Relaxed structures: Sc4InC2S

In Sc4InC2S, one In atom in 4 was replaced by Si or Zn. All runs used one cell of 32 atoms, in which the atoms and the lattice relaxed.

Sc4InC2S (P-6m2), relaxed in r2SCAN+SOC:
{"group": "P-6m2", "cell": {"a": 3.399, "c": 13.625}, "sites": [["C", "2i", "2/3", "1/3", 0.2792], ["In", "1a", 0, 0, 0], ["S", "1d", "1/3", "2/3", 0.5], ["Sc", "2g", 0, 0, 0.3703], ["Sc", "2h", "1/3", "2/3", 0.1911]]}

Sc4InC2S (P-6m2), relaxed in HISS:
{"group": "P-6m2", "cell": {"a": 3.388, "c": 13.607}, "sites": [["C", "2i", "2/3", "1/3", 0.2799], ["In", "1a", 0, 0, 0], ["S", "1d", "1/3", "2/3", 0.5], ["Sc", "2g", 0, 0, 0.3698], ["Sc", "2h", "1/3", "2/3", 0.1918]]}

Sc4InC2S (P-6m2), relaxed in HSE06:
{"group": "P-6m2", "cell": {"a": 3.392, "c": 13.628}, "sites": [["C", "2i", "2/3", "1/3", 0.2798], ["In", "1a", 0, 0, 0], ["S", "1d", "1/3", "2/3", 0.5], ["Sc", "2g", 0, 0, 0.3701], ["Sc", "2h", "1/3", "2/3", 0.1916]]}

Si substituting for In in Sc4InC2S (P-6m2), 1 in 4, relaxed in r2SCAN:
{"group": "Amm2", "cell": {"a": 13.445, "b": 6.785, "c": 11.787}, "sites": [["C", "4c", 0.2764, 0, 0.3332], ["C", "4c", 0.2773, 0, 0.8343], ["C", "8f", 0.2757, 0.249, 0.0837], ["In", "2a", 0, 0, 0.5077], ["In", "4d", 0, 0.2495, 0.7574], ["S", "2b", 0.5, 0, 0.1669], ["S", "2b", 0.5, 0, 0.6667], ["S", "4e", 0.5, 0.2497, 0.4171], ["Sc", "4c", 0.1854, 0, 0.1666], ["Sc", "4c", 0.1886, 0, 0.6683], ["Sc", "4c", 0.3681, 0, 0.5], ["Sc", "4c", 0.3684, 0, 0.0006], ["Sc", "8f", 0.1863, 0.2488, 0.9172], ["Sc", "8f", 0.3685, 0.2491, 0.2508], ["Si", "2a", 0, 0, 0.9639]]}

Si substituting for In in Sc4InC2S (P-6m2), 1 in 4, relaxed in PBEsol:
{"group": "Amm2", "cell": {"a": 13.347, "b": 6.713, "c": 11.653}, "sites": [["C", "4c", 0.2759, 0, 0.333], ["C", "4c", 0.2771, 0, 0.8342], ["C", "8f", 0.2758, 0.2492, 0.0836], ["In", "2a", 0, 0, 0.5063], ["In", "4d", 0, 0.2484, 0.7565], ["S", "2b", 0.5, 0, 0.1668], ["S", "2b", 0.5, 0, 0.6667], ["S", "4e", 0.5, 0.2497, 0.417], ["Sc", "4c", 0.1858, 0, 0.1658], ["Sc", "4c", 0.1892, 0, 0.668], ["Sc", "4c", 0.369, 0, 0.4998], ["Sc", "4c", 0.3694, 0, 0.0004], ["Sc", "8f", 0.1867, 0.2485, 0.9173], ["Sc", "8f", 0.3693, 0.249, 0.2506], ["Si", "2a", 0, 0, 0.9716]]}

Si substituting for In in Sc4InC2S (P-6m2), 1 in 4, relaxed in r2SCAN+SOC:
{"group": "Amm2", "cell": {"a": 13.437, "b": 6.787, "c": 11.788}, "sites": [["C", "4c", 0.2762, 0, 0.3332], ["C", "4c", 0.2772, 0, 0.8342], ["C", "8f", 0.2755, 0.249, 0.0837], ["In", "2a", 0, 0, 0.5076], ["In", "4d", 0, 0.2495, 0.7575], ["S", "2b", 0.5, 0, 0.1669], ["S", "2b", 0.5, 0, 0.6667], ["S", "4e", 0.5, 0.2497, 0.4171], ["Sc", "4c", 0.1853, 0, 0.1665], ["Sc", "4c", 0.1884, 0, 0.6683], ["Sc", "4c", 0.3681, 0, 0.5], ["Sc", "4c", 0.3684, 0, 0.0006], ["Sc", "8f", 0.1861, 0.2488, 0.9172], ["Sc", "8f", 0.3685, 0.2491, 0.2508], ["Si", "2a", 0, 0, 0.9638]]}

Si substituting for In in Sc4InC2S (P-6m2), 1 in 4, relaxed in HISS:
{"group": "Amm2", "cell": {"a": 13.429, "b": 6.761, "c": 11.748}, "sites": [["C", "4c", 0.2772, 0, 0.3333], ["C", "4c", 0.2778, 0, 0.8342], ["C", "8f", 0.2764, 0.2489, 0.0835], ["In", "2a", 0, 0, 0.5069], ["In", "4d", 0, 0.2476, 0.7574], ["S", "2b", 0.5, 0, 0.1669], ["S", "2b", 0.5, 0, 0.6667], ["S", "4e", 0.5, 0.2497, 0.4171], ["Sc", "4c", 0.1864, 0, 0.1667], ["Sc", "4c", 0.1894, 0, 0.668], ["Sc", "4c", 0.3678, 0, 0.4999], ["Sc", "4c", 0.368, 0, 0.0005], ["Sc", "8f", 0.1872, 0.2491, 0.917], ["Sc", "8f", 0.3682, 0.2491, 0.2507], ["Si", "2a", 0, 0, 0.9667]]}

Si substituting for In in Sc4InC2S (P-6m2), 1 in 4, relaxed in HSE06:
{"group": "Amm2", "cell": {"a": 13.45, "b": 6.769, "c": 11.757}, "sites": [["C", "4c", 0.277, 0, 0.3332], ["C", "4c", 0.2777, 0, 0.8342], ["C", "8f", 0.2763, 0.249, 0.0835], ["In", "2a", 0, 0, 0.5068], ["In", "4d", 0, 0.2477, 0.7568], ["S", "2b", 0.5, 0, 0.1668], ["S", "2b", 0.5, 0, 0.6667], ["S", "4e", 0.5, 0.2497, 0.417], ["Sc", "4c", 0.1862, 0, 0.1665], ["Sc", "4c", 0.1893, 0, 0.668], ["Sc", "4c", 0.3681, 0, 0.4998], ["Sc", "4c", 0.3683, 0, 0.0004], ["Sc", "8f", 0.187, 0.249, 0.917], ["Sc", "8f", 0.3684, 0.249, 0.2507], ["Si", "2a", 0, 0, 0.9688]]}

Zn substituting for In in Sc4InC2S (P-6m2), 1 in 4, relaxed in r2SCAN:
{"group": "P-6m2", "cell": {"a": 6.79, "c": 13.552}, "sites": [["C", "2h", "1/3", "2/3", 0.2779], ["C", "6n", 0.3326, 0.1663, 0.2777], ["In", "3j", 0.5015, 0.0029, 0], ["S", "1f", "2/3", "1/3", 0.5], ["S", "3k", 0.1667, 0.3334, 0.5], ["Sc", "2g", 0, 0, 0.3693], ["Sc", "2i", "2/3", "1/3", 0.1895], ["Sc", "6n", 0.1674, 0.3348, 0.1894], ["Sc", "6n", 0.5, 0, 0.3698], ["Zn", "1a", 0, 0, 0]]}

Zn substituting for In in Sc4InC2S (P-6m2), 1 in 4, relaxed in PBEsol:
{"group": "P-6m2", "cell": {"a": 6.717, "c": 13.459}, "sites": [["C", "2h", "1/3", "2/3", 0.2781], ["C", "6n", 0.3325, 0.1663, 0.2776], ["In", "3j", 0.5014, 0.0028, 0], ["S", "1f", "2/3", "1/3", 0.5], ["S", "3k", 0.1667, 0.3333, 0.5], ["Sc", "2g", 0, 0, 0.3702], ["Sc", "2i", "2/3", "1/3", 0.19], ["Sc", "6n", 0.1676, 0.3353, 0.1901], ["Sc", "6n", 0.5, 0, 0.3708], ["Zn", "1a", 0, 0, 0]]}

Zn substituting for In in Sc4InC2S (P-6m2), 1 in 4, relaxed in r2SCAN+SOC:
{"group": "P-6m2", "cell": {"a": 6.79, "c": 13.549}, "sites": [["C", "2h", "1/3", "2/3", 0.2778], ["C", "6n", 0.3326, 0.1663, 0.2777], ["In", "3j", 0.5015, 0.003, 0], ["S", "1f", "2/3", "1/3", 0.5], ["S", "3k", 0.1667, 0.3334, 0.5], ["Sc", "2g", 0, 0, 0.3693], ["Sc", "2i", "2/3", "1/3", 0.1895], ["Sc", "6n", 0.1674, 0.3348, 0.1893], ["Sc", "6n", 0.5, 0, 0.3698], ["Zn", "1a", 0, 0, 0]]}

Zn substituting for In in Sc4InC2S (P-6m2), 1 in 4, relaxed in HISS:
{"group": "P-6m2", "cell": {"a": 6.769, "c": 13.564}, "sites": [["C", "2h", "1/3", "2/3", 0.2791], ["C", "6n", 0.333, 0.1665, 0.279], ["In", "3j", 0.5013, 0.0027, 0], ["S", "1f", "2/3", "1/3", 0.5], ["S", "3k", 0.1667, 0.3333, 0.5], ["Sc", "2g", 0, 0, 0.3692], ["Sc", "2i", "2/3", "1/3", 0.1907], ["Sc", "6n", 0.1671, 0.3342, 0.1907], ["Sc", "6n", 0.5, 0.0001, 0.3695], ["Zn", "1a", 0, 0, 0]]}

Zn substituting for In in Sc4InC2S (P-6m2), 1 in 4, relaxed in HSE06:
{"group": "P-6m2", "cell": {"a": 6.777, "c": 13.576}, "sites": [["C", "2h", "1/3", "2/3", 0.2788], ["C", "6n", 0.3329, 0.1664, 0.2788], ["In", "3j", 0.5013, 0.0025, 0], ["S", "1f", "2/3", "1/3", 0.5], ["S", "3k", 0.1667, 0.3333, 0.5], ["Sc", "2g", 0, 0, 0.3693], ["Sc", "2i", "2/3", "1/3", 0.1904], ["Sc", "6n", 0.1673, 0.3345, 0.1904], ["Sc", "6n", 0.5001, 0.0002, 0.3697], ["Zn", "1a", 0, 0, 0]]}
